Relaxed structures: Rh4NiSi2

Films of Rh4NiSi2 were cut with (0001) or (10-11) faces. Each has the bulk's composition, and bare surfaces. Indices refer to the conventional cell of the ordered crystal (R-3m). The in-plane lattice was held at the bulk's, and all atoms relaxed.

The (0001) surface of Rh4NiSi2 (R-3m), 13.1 Å film, spin-polarized, relaxed in r2SCAN:
14
Lattice="4.0339 0 0 -2.017 3.4935 0 0 0 24.5205" pbc="T T F"
Rh 0 2.329 6.526
Si 0 0 7.277
Rh 2.017 1.164 8.101
Ni 0 2.329 8.955
Rh 0 0 9.834
Si 2.017 1.164 10.653
Rh 0 2.329 11.456
Rh 2.017 1.164 13.064
Si 0 2.329 13.868
Rh 0 0 14.687
Ni 2.017 1.164 15.566
Rh 0 2.329 16.42
Si 0 0 17.243
Rh 2.017 1.164 17.995

The (0001) surface of Rh4NiSi2 (R-3m), 13.1 Å film, spin-polarized, relaxed in PBEsol:
14
Lattice="4.0223 0 0 -2.0112 3.4834 0 0 0 24.5205" pbc="T T F"
Rh 0 2.322 6.569
Si 0 0 7.31
Rh 2.011 1.161 8.134
Ni 0 2.322 8.98
Rh 0 0 9.863
Si 2.011 1.161 10.649
Rh 0 2.322 11.459
Rh 2.011 1.161 13.062
Si 0 2.322 13.871
Rh 0 0 14.658
Ni 2.011 1.161 15.54
Rh 0 2.322 16.386
Si 0 0 17.21
Rh 2.011 1.161 17.951

The (10-11) surface of Rh4NiSi2 (R-3m), 10.3 Å film, spin-polarized, relaxed in r2SCAN:
21
Lattice="4.0339 0 0 -2.017 6.684 0 0 0 22.4458" pbc="T T F"
Rh 2.017 5.529 6.544
Si 0 1.214 7.096
Rh 0 3.577 7.401
Ni 0 6.15 7.602
Rh 2.017 1.822 8.26
Si 2.017 4.204 8.568
Rh 2.017 6.678 9.102
Rh 0 4.877 9.883
Si 2.017 0.63 10.425
Rh 2.017 3.024 10.771
Ni 2.017 5.465 11.223
Rh 0 1.222 11.675
Si 0 3.616 12.021
Rh 0 6.052 12.563
Rh 2.017 4.251 13.344
Si 0 0.041 13.878
Rh 0 2.423 14.186
Ni 0 4.78 14.844
Rh 2.017 0.669 15.045
Si 2.017 3.031 15.35
Rh 2.017 5.401 15.902

The (10-11) surface of Rh4NiSi2 (R-3m), 10.3 Å film, spin-polarized, relaxed in PBEsol:
21
Lattice="4.0223 0 0 -2.0112 6.6596 0 0 0 22.4458" pbc="T T F"
Rh 2.011 5.447 6.6
Si 0 1.182 7.1
Rh 0 3.556 7.429
Ni 0 6.136 7.576
Rh 2.011 1.812 8.278
Si 2.011 4.186 8.61
Rh 0 0.007 9.12
Rh 0 4.848 9.884
Si 2.011 0.606 10.424
Rh 2.011 3.009 10.784
Ni 2.011 5.445 11.223
Rh 0 1.221 11.662
Si 0 3.624 12.022
Rh 0 6.041 12.562
Rh 2.011 4.223 13.326
Si 0 0.044 13.836
Rh 0 2.418 14.168
Ni 0 4.754 14.87
Rh 2.011 0.674 15.017
Si 2.011 3.048 15.346
Rh 2.011 5.443 15.846
